Crystal record: Co2NiIn3 (C2/m)

Co2NiIn3 was derived from Co2NiAl3 (C2/m; itself made from Al by substitution) by replacing Al by In.

We optimised the atoms and lattice with plane-wave PBEsol, keeping the symmetry. For comparison we relaxed it with the hybrid HSE06 and the hybrid HISS+SOC.

Computing times, on virtual CPUs of a shared AMD EPYC server
Method | k-points | One run
PBEsol | 11×11×8 | 87 s on 1 CPU
r2SCAN | 11×11×8 | 97 s on 1 CPU
HSE06 | 9×9×7 | 76 s on 8 CPUs
HISS+SOC | 9×9×7 | 12 min on 16 CPUs
One run is the wall time to compute the 6-atom cell from scratch, at fixed geometry with those k-points, plus any analysis of its bands, orbitals and charges, which differs between methods.

A machine-learned potential finds that this structure, once disturbed, distorts and gains at least 63 meV per atom. The properties listed below are for a state with no moment on Co or Ni. HSE06 tends to make a metal's bands too wide and its moments too large, so a GGA is often nearer to measurement. HISS+SOC tends to make a metal's bands too wide and its moments too large, so a GGA is often nearer to measurement. HISS is a doubly range-separated hybrid on PBE, with exact exchange only at middle range. The density of states is a broadened average over interpolated bands, and can be 20% or more from the value at the Fermi level itself.

The crystal is monoclinic (C2/m). Its primitive cell in JSON:
{"lattice_angstrom": [[4.9812, 0.0187, 0.0763], [3.2895, 3.7406, 0.0763], [-1.9502, -0.8865, 4.872]], "species": ["In", "In", "In", "Co", "Co", "Ni"], "fractional": [[0.6559, 0.6559, 0.7644], [0.3441, 0.3441, 0.2356], [0.0, 0.0, 0.0], [0.6628, 0.6628, 0.2868], [0.3372, 0.3372, 0.7132], [0.0, 0.0, 0.5]]}

Method | Formation energy (eV/atom) | Volume per atom (Å³) | Bulk modulus (GPa) | Density of states at E_F (states/eV per atom)
PBEsol | 0.170 | 15.19 | 130 | 0.66
HSE06 | 0.407 | 15.37 | n/a | 0.30
HISS+SOC | n/a | 16.50 | n/a | 0.30

It has no band gap in PBEsol, and the states at the Fermi level are mainly Co d. It has none in HSE06 or HISS+SOC either.

At 0 K, PBEsol finds no imaginary vibration at the zone centre, though the machine-learned potential PET-OMat-S finds it unstable, with imaginary vibration in a supercell of 48 atoms (down to 47i cm⁻¹). In PBEsol it is unstable against its elements.